Relaxed structures: InCu7O4

One point defect at a time was put into InCu7O4: Cu vacancy (site 2 of 4); Cu vacancy (site 4 of 4). The perfect cell has 24 atoms. Its lattice was held, and the atoms relaxed.

A neutral Cu vacancy (site 2 of 4) in InCu7O4 (C2/m), 24-atom cell, relaxed in PBEsol:
{"group": "C2/m", "cell": {"a": 18.146, "b": 5.911, "c": 6.283, "beta": 98.9}, "sites": [["Cu", "2a", 0, 0, 0], ["Cu", "2b", 0, 0.5, 0], ["Cu", "2c", 0, 0, 0.5], ["Cu", "4i", 0.2488, 0, 0.7549], ["Cu", "8j", 0.1129, 0.2515, 0.8433], ["Cu", "8j", 0.114, 0.2528, 0.3161], ["In", "4i", 0.2459, 0.5, 0.7456], ["O", "4i", 0.0543, 0, 0.2769], ["O", "4i", 0.0554, 0.5, 0.7815], ["O", "4i", 0.1714, 0, 0.9072], ["O", "4i", 0.1723, 0.5, 0.3928]]}

A neutral Cu vacancy (site 4 of 4) in InCu7O4 (C2/m), 24-atom cell, relaxed in PBEsol:
{"group": "C2/m", "cell": {"a": 18.146, "b": 5.911, "c": 6.283, "beta": 98.9}, "sites": [["Cu", "2b", 0, 0.5, 0], ["Cu", "4i", 0.2452, 0.5, 0.2424], ["Cu", "4i", 0.2476, 0.5, 0.7387], ["Cu", "8j", 0.1325, 0.2408, 0.397], ["Cu", "8j", 0.1401, 0.256, 0.9373], ["In", "2a", 0, 0, 0], ["In", "2d", 0, 0.5, 0.5], ["O", "4i", 0.072, 0, 0.3314], ["O", "4i", 0.0801, 0.5, 0.8573], ["O", "4i", 0.19, 0.5, 0.4665], ["O", "4i", 0.1991, 0, 0.9811]]}
